In2B3AlAs6 (Cm)

In2B3AlAs6 was built from In2Ga3AlAs6 (Cm; itself made from GaAs by substitution) by replacing Ga by B.

We optimised the atoms and lattice with plane-wave PBEsol in Quantum ESPRESSO, keeping the symmetry. We then ran r2SCAN (GPAW) on the result. For comparison we relaxed it with the machine-learned potential PET-MAD-S 1.6 and LDA (GPAW).

Computing times, on virtual CPUs of a shared server
Method | k-points | One run
PBEsol (Quantum ESPRESSO) | 7×7×3 | not given
LDA (GPAW) | 7×7×3 | 3.4 min on 4 CPUs
r2SCAN (GPAW) | 7×7×3 | 8.5 min on 4 CPUs
PET-MAD-S 1.6 | n/a | under 1 s on 1 CPU
One run is the wall time to compute the 12-atom cell from scratch, at fixed geometry with those k-points, plus any analysis of its bands, orbitals and charges, which differs between methods.

The crystal is monoclinic (Cm). Its primitive cell in extended XYZ format, in Å:
12
Lattice="-6.2864 -1.8614 0.0838 -6.2864 1.8614 0.0838 4.7059 0 -9.9706" pbc="T T T"
Al -10.081 0 -4.891
B -0.947 0 -6.731
B -3.465 0 -1.389
B -4.524 0 -8.135
As -3.086 0 -6.448
As -9.34 0 -2.411
As -5.491 0 -1.24
As 2.08 0 -9.38
As -6.561 0 -7.555
As 0.053 0 -4.958
In 4.613 0 -9.849
In -6.923 0 -3.309

Al has 4 As at 2.44 to 2.59 Å; In has 4 As at 2.52 to 2.58 Å; B has 4 As at 2.03 to 2.22 Å.

Band gap (eV): PBEsol gives 0.00, r2SCAN gives 0.31, LDA gives 0.00
Formation energy (eV/atom): PBEsol gives 0.096, PET-MAD-S 1.6 gives −0.022, LDA gives 0.080
Volume per atom (Å³): PBEsol gives 19.32, PET-MAD-S 1.6 gives 19.44, LDA gives 18.78
Bulk modulus (GPa): PET-MAD-S 1.6 gives 82
Harmonic-mean hole mass (m_e): r2SCAN gives 0.16

It has no band gap in PBEsol.

At 0 K, PET-MAD-S 1.6 finds no imaginary vibration in a supercell of 48 atoms. In PBEsol it is unstable against its elements.